Relaxed structures: PbCdSe2

In PbCdSe2, every Se atom was replaced by S or Te. Each began in the structure of PbCdSe2, and the atoms and the lattice relaxed within its symmetry.

PbCdSe2 (R-3m), relaxed in PBE:
{"group": "R-3m", "cell": {"a": 4.229, "c": 20.659}, "sites": [["Cd", "3a", 0, 0, 0], ["Pb", "3b", 0, 0, 0.5], ["Se", "6c", 0, 0, 0.2583]]}

PbCdS2 (R-3m), relaxed in PBE:
{"group": "R-3m", "cell": {"a": 4.067, "c": 19.906}, "sites": [["Cd", "3a", 0, 0, 0], ["Pb", "3b", 0, 0, 0.5], ["S", "6c", 0, 0, 0.2587]]}

PbCdS2 (R-3m), held on the lattice of PbCdSe2, relaxed in PBE:
{"group": "R-3m", "cell": {"a": 4.229, "c": 20.66}, "sites": [["Cd", "3a", 0, 0, 0], ["Pb", "3b", 0, 0, 0.5], ["S", "6c", 0, 0, 0.2583]]}
